Computed properties of CsRbPb2F6 (P4/mmm)

This crystal was derived from CsRbPb2Cl6 (P4/mmm; itself made from CsPbCl3 by substitution) by replacing Cl by F.

Method
PBEsol: plane-wave DFT (GPAW), gave the structure
PET-MAD-S 1.6: machine-learned potential, relaxed for itself

Computing times, on virtual CPUs of a shared server
Method | k-points | One run
PBEsol (GPAW) | 6×6×3 | 2.7 min on 2 CPUs
PET-MAD-S 1.6 | n/a | under 1 s on 1 CPU
One run is the wall time to compute the 10-atom cell from scratch, at fixed geometry with those k-points, plus any analysis of its bands, orbitals and charges, which differs between methods.

A machine-learned potential finds that this structure, once disturbed, distorts and gains at least 19 meV per atom. Spin-orbit coupling is left out of the properties listed below, though the crystal holds Pb.

Structure
The crystal is tetragonal (P4/mmm). Its primitive cell in JSON:
{"lattice_angstrom": [[4.7742, 0.0, 0.0], [0.0, 4.7742, 0.0], [0.0, 0.0, 9.6002]], "species": ["F", "F", "F", "F", "F", "F", "Rb", "Cs", "Pb", "Pb"], "fractional": [[0.0, 0.5, 0.2298], [0.5, 0.0, 0.2298], [0.5, 0.5, 0.0], [0.0, 0.5, 0.7702], [0.5, 0.0, 0.7702], [0.5, 0.5, 0.5], [0.0, 0.0, 0.0], [0.0, 0.0, 0.5], [0.5, 0.5, 0.2443], [0.5, 0.5, 0.7557]]}

Pb has 6 F at 2.34 to 2.46 Å.

Stability
At 0 K, PET-MAD-S 1.6 finds it unstable, with imaginary vibration at the zone centre (down to 65i cm⁻¹).

Properties
Property | PBEsol | PET-MAD-S 1.6
Band gap (eV) | 2.61 | n/a
Formation energy (eV/atom) | −2.455 | −2.700
Volume per atom (Å³) | 21.88 | 22.16
Harmonic-mean electron mass (m_e) | 0.445 | n/a
Harmonic-mean hole mass (m_e) | 0.34 | n/a

In PBEsol the gap is direct; the valence edge is mainly F p and Pb s; the conduction edge is mainly Pb p.